Relaxed structures: Sb2O5

In Sb2O5, every O atom was replaced by S or Se. Each began in the structure of Sb2O5, and the atoms and the lattice relaxed within its symmetry.

Sb2O5 (P21/c), relaxed in PBEsol:
{"group": "P2_1/c", "cell": {"a": 9.806, "b": 4.87, "c": 7.23, "beta": 110.5}, "sites": [["O", "4e", 0.0437, 0.1097, 0.2023], ["O", "4e", 0.1711, 0.543, 0.107], ["O", "4e", 0.2461, 0.5043, 0.5064], ["O", "4e", 0.3305, 0.0502, 0.3915], ["O", "4e", 0.4564, 0.6041, 0.3031], ["Sb", "4e", 0.1437, 0.7185, 0.8266], ["Sb", "4e", 0.3576, 0.2185, 0.6668]]}

Sb2Se5 (P21/c), relaxed in PBEsol:
{"group": "P2_1/c", "cell": {"a": 13.147, "b": 5.191, "c": 11.867, "beta": 97.79}, "sites": [["Sb", "4e", 0.1113, 0.0878, 0.2989], ["Sb", "4e", 0.3619, 0.1638, 0.666], ["Se", "4e", 0.0251, 0.6771, 0.3768], ["Se", "4e", 0.1757, 0.7229, 0.1678], ["Se", "4e", 0.2925, 0.5972, 0.5533], ["Se", "4e", 0.3746, 0.1146, 0.3709], ["Se", "4e", 0.4439, 0.6987, 0.3578]]}

Sb2Se5 (P21/c), relaxed in r2SCAN:
{"group": "P2_1/c", "cell": {"a": 13.573, "b": 5.545, "c": 12.545, "beta": 95.78}, "sites": [["Sb", "4e", 0.1033, 0.0567, 0.2929], ["Sb", "4e", 0.3679, 0.2289, 0.6817], ["Se", "4e", 0.0183, 0.682, 0.3701], ["Se", "4e", 0.1854, 0.7249, 0.1849], ["Se", "4e", 0.2995, 0.6098, 0.5744], ["Se", "4e", 0.3892, 0.0842, 0.3749], ["Se", "4e", 0.4492, 0.6901, 0.3606]]}
